Relaxed structures: InGa2PAs2

In InGa2PAs2, one Ga atom in 8 (next to 1 As and 3 P) was replaced by Mg, Si or Cd. All runs used one cell of 24 atoms, in which the atoms and the lattice relaxed.

Mg substituting for Ga (next to 1 As and 3 P) in InGa2PAs2 (P3m1), 1 in 8, relaxed in PBE:
{"group": "P3m1", "cell": {"a": 8.213, "c": 10.204}, "sites": [["As", "1a", 0, 0, 0.9038], ["As", "1b", "1/3", "2/3", 0.2571], ["As", "3d", 0.3344, 0.1672, 0.2696], ["As", "3d", 0.5019, 0.0039, 0.8953], ["Ga", "1c", "2/3", "1/3", 0.3516], ["Ga", "3d", 0.0063, 0.5031, 0.6483], ["Ga", "3d", 0.1696, 0.3392, 0.3485], ["In", "1b", "1/3", "2/3", 0.998], ["In", "3d", 0.3318, 0.1659, 0.01], ["Mg", "1a", 0, 0, 0.6485], ["P", "1c", "2/3", "1/3", 0.5848], ["P", "3d", 0.1714, 0.3427, 0.5804]]}

Si substituting for Ga (next to 1 As and 3 P) in InGa2PAs2 (P3m1), 1 in 8, spin-polarized, relaxed in PBE:
{"group": "P3m1", "cell": {"a": 8.238, "c": 10.076}, "sites": [["As", "1a", 0, 0, 0.8895], ["As", "1b", "1/3", "2/3", 0.2756], ["As", "3d", 0.0038, 0.5019, 0.8997], ["As", "3d", 0.3322, 0.1661, 0.2633], ["Ga", "1c", "2/3", "1/3", 0.3433], ["Ga", "3d", 0.1641, 0.3282, 0.3471], ["Ga", "3d", 0.5019, 0.0038, 0.6546], ["In", "1b", "1/3", "2/3", 0.0105], ["In", "3d", 0.3346, 0.1673, 0.9987], ["P", "1c", "2/3", "1/3", 0.5814], ["P", "3d", 0.161, 0.322, 0.5858], ["Si", "1a", 0, 0, 0.6519]]}

Cd substituting for Ga (next to 1 As and 3 P) in InGa2PAs2 (P3m1), 1 in 8, relaxed in PBE:
{"group": "P3m1", "cell": {"a": 8.227, "c": 10.206}, "sites": [["As", "1a", 0, 0, 0.9066], ["As", "1b", "1/3", "2/3", 0.2562], ["As", "3d", 0.3348, 0.1674, 0.27], ["As", "3d", 0.5019, 0.0038, 0.8959], ["Cd", "1a", 0, 0, 0.6474], ["Ga", "1c", "2/3", "1/3", 0.3518], ["Ga", "3d", 0.0051, 0.5026, 0.6494], ["Ga", "3d", 0.1696, 0.3393, 0.3473], ["In", "1b", "1/3", "2/3", 0.9969], ["In", "3d", 0.333, 0.1665, 0.0099], ["P", "1c", "2/3", "1/3", 0.5851], ["P", "3d", 0.1729, 0.3458, 0.5794]]}
